Relaxed structures: GeS2

In GeS2, one Ge atom in 8 was replaced by Sc or Rh. All runs used one cell of 24 atoms, in which the atoms and the lattice relaxed.

Sc substituting for Ge in GeS2 (P42/nmc), 1 in 8, spin-polarized, relaxed in rVV10 (our DFT code):
24
Lattice="0.0345 6.9987 0.1976 -7.0388 -0.0345 -0.0143 3.5588 3.8231 11.342" pbc="T T T"
Ge -5.27 1.74 0.071
Ge -1.754 1.753 0.079
Ge -5.253 5.229 0.142
Ge -1.733 5.242 0.148
S -3.515 1.676 1.525
S 0.004 1.737 1.531
S -3.495 5.183 1.589
S 0.024 5.225 1.601
S -5.225 6.875 4.14
S -1.774 6.857 4.13
S -5.396 3.416 4.432
S -1.556 3.391 4.455
Ge -3.494 6.816 5.531
Sc -0.004 7.955 5.48
Ge -3.488 3.315 5.711
Ge 0.037 4.07 6.104
S -3.493 5.093 7.092
S 0.019 6.014 7.152
S -3.445 8.446 7.172
S 0.081 9.307 7.643
S -1.71 3.862 9.908
S 1.793 3.875 9.916
S -1.697 7.336 9.993
S 1.815 7.348 9.999

Rh substituting for Ge in GeS2 (P42/nmc), 1 in 8, spin-polarized, relaxed in rVV10 (our DFT code):
{"group": "I-4m2", "cell": {"a": 7.042, "c": 21.684}, "sites": [["Ge", "2b", 0, 0, 0.5], ["Ge", "4f", 0, 0.5, 0.0077], ["Ge", "8h", 0.2499, 0.2501, 0.75], ["Rh", "2a", 0, 0, 0], ["S", "8i", 0, 0.2334, 0.0714], ["S", "8i", 0, 0.2503, 0.8163], ["S", "8i", 0, 0.2503, 0.3167], ["S", "8i", 0, 0.2557, 0.5636]]}

Rh substituting for Ge in GeS2 (P42/nmc), 1 in 8, spin-polarized, relaxed in r2SCAN+D3(BJ) (VASP) (doubtful):
{"group": "I-4m2", "cell": {"a": 6.943, "c": 21.717}, "sites": [["Ge", "2b", 0, 0, 0.5], ["Ge", "4f", 0, 0.5, 0.0035], ["Ge", "8h", 0.2499, 0.2501, 0.25], ["Rh", "2a", 0, 0, 0], ["S", "8i", 0, 0.2435, 0.0669], ["S", "8i", 0, 0.2499, 0.8146], ["S", "8i", 0, 0.2502, 0.3148], ["S", "8i", 0, 0.2527, 0.5633]]}
